Relaxed structures: Sr2Ir3Rh

One point defect at a time was put into Sr2Ir3Rh: Sr vacancy; Ir vacancy. The perfect cell has 24 atoms. Its lattice was held, and the atoms relaxed.

Sr2Ir3Rh (R-3m), relaxed in r2SCAN+SOC:
{"group": "R-3m", "cell": {"a": 5.377, "c": 13.684}, "sites": [["Ir", "9d", 0, 0.5, 0.5], ["Rh", "3a", 0, 0, 0], ["Sr", "6c", 0, 0, 0.3752]]}

A neutral Sr vacancy in Sr2Ir3Rh (R-3m), 24-atom cell, relaxed in r2SCAN:
{"group": "R3m", "cell": {"a": 10.768, "c": 13.614}, "sites": [["Ir", "9b", 0.081, 0.1621, 0.1737], ["Ir", "9b", 0.1644, 0.0822, 0.8361], ["Ir", "18c", 0.0941, 0.4258, 0.161], ["Rh", "3a", 0, 0, 0.9956], ["Rh", "9b", 0.0166, 0.5083, 0.0024], ["Sr", "3a", 0, 0, 0.6211], ["Sr", "9b", 0.0004, 0.5002, 0.3758], ["Sr", "9b", 0.1715, 0.3431, 0.9594]]}

A neutral Sr vacancy in Sr2Ir3Rh (R-3m), 24-atom cell, relaxed in PBEsol:
{"group": "R3m", "cell": {"a": 10.694, "c": 13.48}, "sites": [["Ir", "9b", 0.0811, 0.1622, 0.1735], ["Ir", "9b", 0.1648, 0.0824, 0.836], ["Ir", "18c", 0.0935, 0.4255, 0.1614], ["Rh", "3a", 0, 0, 0.9964], ["Rh", "9b", 0.0157, 0.5079, 0.0015], ["Sr", "3a", 0, 0, 0.6217], ["Sr", "9b", 0.0004, 0.5002, 0.3757], ["Sr", "9b", 0.171, 0.342, 0.9596]]}

A neutral Sr vacancy in Sr2Ir3Rh (R-3m), 24-atom cell, relaxed in r2SCAN+SOC:
{"group": "R3m", "cell": {"a": 10.753, "c": 13.684}, "sites": [["Ir", "9b", 0.0814, 0.1629, 0.1722], ["Ir", "9b", 0.1647, 0.0824, 0.8358], ["Ir", "18c", 0.0923, 0.4242, 0.1618], ["Rh", "3a", 0, 0, 0.9964], ["Rh", "9b", 0.0145, 0.5072, 0.0023], ["Sr", "3a", 0, 0, 0.6204], ["Sr", "9b", 0.0003, 0.5002, 0.3752], ["Sr", "9b", 0.1725, 0.3451, 0.9603]]}

A neutral Ir vacancy in Sr2Ir3Rh (R-3m), 24-atom cell, relaxed in r2SCAN:
{"group": "C2/m", "cell": {"a": 11.001, "b": 10.768, "c": 7.697, "beta": 91.72}, "sites": [["Ir", "2b", 0, 0.5, 0], ["Ir", "4f", 0.25, 0.25, 0.5], ["Ir", "8j", 0.125, 0.3751, 0.2502], ["Ir", "8j", 0.1365, 0.1204, 0.2597], ["Rh", "4h", 0, 0.2506, 0.5], ["Rh", "4i", 0.24, 0.5, 0.986], ["Sr", "4i", 0.1203, 0.5, 0.6217], ["Sr", "4i", 0.1232, 0, 0.631], ["Sr", "8j", 0.122, 0.2436, 0.8794]]}

A neutral Ir vacancy in Sr2Ir3Rh (R-3m), 24-atom cell, relaxed in PBEsol:
{"group": "C2/m", "cell": {"a": 10.903, "b": 10.694, "c": 7.636, "beta": 91.55}, "sites": [["Ir", "2b", 0, 0.5, 0], ["Ir", "4f", 0.25, 0.25, 0.5], ["Ir", "8j", 0.1252, 0.3749, 0.2499], ["Ir", "8j", 0.136, 0.1205, 0.2594], ["Rh", "4h", 0, 0.2501, 0.5], ["Rh", "4i", 0.2404, 0.5, 0.9864], ["Sr", "4i", 0.1203, 0.5, 0.6217], ["Sr", "4i", 0.1229, 0, 0.6316], ["Sr", "8j", 0.1221, 0.2436, 0.8792]]}

A neutral Ir vacancy in Sr2Ir3Rh (R-3m), 24-atom cell, relaxed in r2SCAN+SOC:
{"group": "C2/m", "cell": {"a": 11.035, "b": 10.753, "c": 7.704, "beta": 92.07}, "sites": [["Ir", "2b", 0, 0.5, 0], ["Ir", "4f", 0.25, 0.25, 0.5], ["Ir", "8j", 0.1256, 0.3743, 0.249], ["Ir", "8j", 0.1366, 0.1201, 0.2601], ["Rh", "4h", 0, 0.2493, 0.5], ["Rh", "4i", 0.24, 0.5, 0.986], ["Sr", "4i", 0.1196, 0.5, 0.6215], ["Sr", "4i", 0.1231, 0, 0.6318], ["Sr", "8j", 0.1218, 0.2431, 0.879]]}
